Mg2SnZn2Te5 (Imm2)

This crystal was modelled from Cd2SnZn2Te5 (Imm2; itself made from PbCd4Te5 by substitution) by replacing Cd by Mg.

Method
r2SCAN: meta-GGA DFT (our DFT code), gave the structure
HSE06: hybrid DFT (our DFT code), at the r2SCAN geometry
PBEsol: plane-wave DFT (our DFT code), relaxed for itself

Computing times, on virtual CPUs of a shared AMD EPYC server
Method | k-points | One run
r2SCAN (our DFT code) | 5×5×5 | 2.4 min on 1 CPU
PBEsol (our DFT code) | 5×5×5 | 75 s on 1 CPU
r2SCAN+SOC (our DFT code) | 5×5×5 | 2.3 min on 4 CPUs
TASK (VASP) | 5×5×5 | not given
HSE06 (our DFT code) | 3×3×3 | 57 s on 2 CPUs
DSH (our DFT code) | 3×3×3 | 88 s on 2 CPUs
One run is the wall time to compute the 10-atom cell from scratch, at fixed geometry with those k-points, plus any analysis of its bands, orbitals and charges, which differs between methods. One run of DSH (our DFT code) leaves out the run for its permittivity.

Spin-orbit coupling is left out of the properties listed below, though the crystal holds Te.

Structure
The crystal is orthorhombic (Imm2). Its primitive cell in extended XYZ format, in Å:
10
Lattice="-4.4535 0 0 0 0 -6.5798 2.2267 -11.4978 -3.2899" pbc="T T T"
Zn 0 -9.086 -6.597
Zn -2.227 -2.412 -3.307
Mg -2.227 -6.779 -3.246
Mg 0 -4.719 -6.536
Sn 0 0 -0.009
Te -2.227 -8.923 -8.046
Te 0 -7.014 -4.917
Te -2.227 -4.484 -1.627
Te 0 -2.574 -4.756
Te -2.227 0 -2.084

Stability
At 0 K, r2SCAN finds a vibration that is very soft or unstable.

Properties
Property | Method and value
Band gap (eV) | r2SCAN gives 1.21, HSE06 gives 1.50, PBEsol gives 0.93
Formation energy (eV/atom) | r2SCAN gives −0.602, PBEsol gives −0.440
Volume per atom (Å³) | r2SCAN gives 33.69, PBEsol gives 32.98
Harmonic-mean electron mass (m_e) | r2SCAN gives 0.692, PBEsol gives 0.614
Long-wavelength refractive index | r2SCAN gives 2.70, PBEsol gives 2.90

In r2SCAN the gap is indirect; the valence edge is mainly Te p; the conduction edge is mainly Sn p and Te p. TASK in the program VASP disagrees on the harmonic-mean electron mass, giving 0.886 m_e.